Crystal record: PbGdGaO4 (I4mm)

This crystal was derived from SrLaGaO4 (I4mm) by replacing La by Gd, then replacing Sr by Pb.

The geometry is from PBEsol (VASP, 520 eV cutoff) under symmetry constraints. Values from the machine-learned potential MACE-MPA-0+D3(BJ) follow a separate relaxation.

Computing times, on virtual CPUs of a shared server
Method | k-points | One run
PBEsol (VASP) | 7×7×7 | 8.6 min on 8 CPUs
MACE-MPA-0+D3(BJ) | n/a | under 1 s on 1 CPU
One run is the wall time to compute the 7-atom cell from scratch, at fixed geometry with those k-points, plus any analysis of its bands, orbitals and charges, which differs between methods.

A machine-learned potential finds that this structure, once disturbed, distorts and gains at least 8 meV per atom. Spin-orbit coupling is left out of the properties listed below, though the crystal holds Pb. PBEsol: Without U the 4f levels lie too near the Fermi level. The spins were started parallel, and another order may lie lower.

The crystal is tetragonal, I4mm (No. 107), with a = 3.734 Å, c = 12.931 Å. Its sites are O 4b (0, 1/2, 0.4797), 2a (0, 0, 0.8286), 2a (0, 0, 0.1705); Ga 2a (0, 0, 0.0160); Pb 2a (0, 0, 0.6588); Gd 2a (0, 0, 0.3668). Ga has 6 O at 1.93 to 2.42 Å.

Property | PBEsol | MACE-MPA-0+D3(BJ)
Band gap (eV) | 1.83 | n/a
Formation energy (eV/atom) | −2.219 | −2.343
Spin moment per atom (μB) | 1.00 | n/a
Volume per atom (Å³) | 12.88 | 13.21
Bulk modulus (GPa) | n/a | 97

In PBEsol the valence edge is mainly O p and Pb s; the conduction edge is mainly Gd f and Pb p.

At 0 K, MACE-MPA-0+D3(BJ) finds it unstable, with imaginary vibration in a supercell of 28 atoms (down to 52i cm⁻¹).